Relaxed structures: PdAuIn2

The outermost plane of In on both faces of a (110) film of PdAuIn2 was replaced by Cu, Ag or Sb. The film has 20 atoms in its cell. They relaxed, at the in-plane lattice that an earlier step gave it.

A (110) film of PdAuIn2, about 12 Å thick, relaxed in PBEsol:
20
Lattice="4.6935 0 0 0 6.6376 0 0 0 22.3862" pbc="T T F"
In 0 1.661 6.27
In 0 4.977 6.27
Au 2.347 0 6.439
Pd 2.347 3.319 6.658
Au 0 3.319 8.733
In 2.347 1.622 8.79
In 2.347 5.015 8.79
Pd 0 0 9.033
Au 2.347 0 11.193
In 0 1.732 11.193
Pd 2.347 3.319 11.193
In 0 4.905 11.193
Pd 0 0 13.353
In 2.347 1.622 13.596
In 2.347 5.015 13.596
Au 0 3.319 13.653
Pd 2.347 3.319 15.728
Au 2.347 0 15.948
In 0 1.661 16.116
In 0 4.977 16.116

A (110) film of PdAuIn2, about 12 Å thick, relaxed in r2SCAN:
20
Lattice="4.6935 0 0 0 6.6376 0 0 0 22.3862" pbc="T T F"
In 0 1.671 6.144
In 0 4.966 6.144
Au 2.347 0 6.338
Pd 2.347 3.319 6.573
In 2.347 1.616 8.731
Au 0 3.319 8.662
In 2.347 5.021 8.731
Pd 0 0 9.059
Au 2.347 0 11.193
In 0 1.754 11.193
Pd 2.347 3.319 11.193
In 0 4.883 11.193
Pd 0 0 13.327
In 2.347 1.616 13.655
Au 0 3.319 13.725
In 2.347 5.021 13.655
Pd 2.347 3.319 15.813
Au 2.347 0 16.048
In 0 1.671 16.242
In 0 4.966 16.242

A (110) film of PdAuIn2, about 12 Å thick, with Cu for the outermost In, relaxed in PBEsol:
20
Lattice="4.6935 0 0 0 6.6376 0 0 0 22.8462" pbc="T T F"
Au 2.347 0 6.801
Pd 2.347 3.319 7.055
Cu 0 1.249 7.183
Cu 0 5.388 7.183
Au 0 3.319 8.729
In 2.347 1.622 9.038
In 2.347 5.016 9.038
Pd 0 0 9.534
Au 2.347 0 11.423
In 0 1.872 11.423
Pd 2.347 3.319 11.423
In 0 4.765 11.423
Pd 0 0 13.312
In 2.347 1.622 13.808
In 2.347 5.016 13.808
Au 0 3.319 14.117
Cu 0 1.249 15.664
Cu 0 5.388 15.664
Pd 2.347 3.319 15.792
Au 2.347 0 16.045

A (110) film of PdAuIn2, about 12 Å thick, with Cu for the outermost In, relaxed in r2SCAN:
20
Lattice="4.6935 0 0 0 6.6376 0 0 0 22.8462" pbc="T T F"
Au 2.347 0 6.702
Pd 2.347 3.319 6.977
Cu 0 1.246 7.112
Cu 0 5.392 7.112
Au 0 3.319 8.671
In 2.347 1.619 8.981
In 2.347 5.019 8.981
Pd 0 0 9.503
Au 2.347 0 11.423
In 0 1.863 11.423
Pd 2.347 3.319 11.423
In 0 4.774 11.423
Pd 0 0 13.344
In 2.347 1.619 13.866
In 2.347 5.019 13.866
Au 0 3.319 14.175
Cu 0 1.246 15.734
Cu 0 5.392 15.734
Pd 2.347 3.319 15.869
Au 2.347 0 16.144

A (110) film of PdAuIn2, about 12 Å thick, with Ag for the outermost In, relaxed in PBEsol:
20
Lattice="4.6935 0 0 0 6.6376 0 0 0 22.8462" pbc="T T F"
Au 2.347 0 6.717
Ag 0 1.516 6.907
Ag 0 5.122 6.907
Pd 2.347 3.319 7.027
In 2.347 1.604 9.004
Au 0 3.319 9.018
In 2.347 5.034 9.004
Pd 0 0 9.434
Au 2.347 0 11.423
In 0 1.797 11.423
Pd 2.347 3.319 11.423
In 0 4.84 11.423
Pd 0 0 13.412
In 2.347 1.604 13.842
Au 0 3.319 13.828
In 2.347 5.034 13.842
Pd 2.347 3.319 15.82
Ag 0 1.516 15.939
Ag 0 5.122 15.939
Au 2.347 0 16.129

A (110) film of PdAuIn2, about 12 Å thick, with Ag for the outermost In, relaxed in r2SCAN:
20
Lattice="4.6935 0 0 0 6.6376 0 0 0 22.8462" pbc="T T F"
Au 2.347 0 6.598
Ag 0 1.545 6.805
Ag 0 5.093 6.805
Pd 2.347 3.319 6.949
In 2.347 1.596 8.943
In 2.347 5.041 8.943
Au 0 3.319 8.996
Pd 0 0 9.41
Au 2.347 0 11.423
In 0 1.792 11.423
Pd 2.347 3.319 11.423
In 0 4.846 11.423
Pd 0 0 13.436
Au 0 3.319 13.85
In 2.347 1.596 13.903
In 2.347 5.041 13.903
Pd 2.347 3.319 15.897
Ag 0 1.545 16.041
Ag 0 5.093 16.041
Au 2.347 0 16.248

A (110) film of PdAuIn2, about 12 Å thick, with Sb for the outermost In, relaxed in PBEsol:
20
Lattice="4.6935 0 0 0 6.6376 0 0 0 22.8462" pbc="T T F"
Sb 0 1.693 6.515
Sb 0 4.944 6.515
Au 2.347 0 6.836
Pd 2.347 3.319 7.045
Pd 0 0 8.815
Au 0 3.319 8.993
In 2.347 1.63 9.154
In 2.347 5.007 9.154
Au 2.347 0 11.423
In 0 1.667 11.423
Pd 2.347 3.319 11.423
In 0 4.97 11.423
In 2.347 1.63 13.692
In 2.347 5.007 13.692
Au 0 3.319 13.853
Pd 0 0 14.031
Pd 2.347 3.319 15.801
Au 2.347 0 16.011
Sb 0 1.693 16.331
Sb 0 4.944 16.331

A (110) film of PdAuIn2, about 12 Å thick, with Sb for the outermost In, relaxed in r2SCAN:
20
Lattice="4.6935 0 0 0 6.6376 0 0 0 22.8462" pbc="T T F"
Sb 0 1.702 6.406
Sb 0 4.935 6.406
Au 2.347 0 6.756
Pd 2.347 3.319 7.01
Pd 0 0 8.707
Au 0 3.319 8.952
In 2.347 1.625 9.123
In 2.347 5.012 9.123
Au 2.347 0 11.423
In 0 1.67 11.423
Pd 2.347 3.319 11.423
In 0 4.968 11.423
In 2.347 1.625 13.723
In 2.347 5.012 13.723
Au 0 3.319 13.894
Pd 0 0 14.139
Pd 2.347 3.319 15.836
Au 2.347 0 16.091
Sb 0 1.702 16.441
Sb 0 4.935 16.441
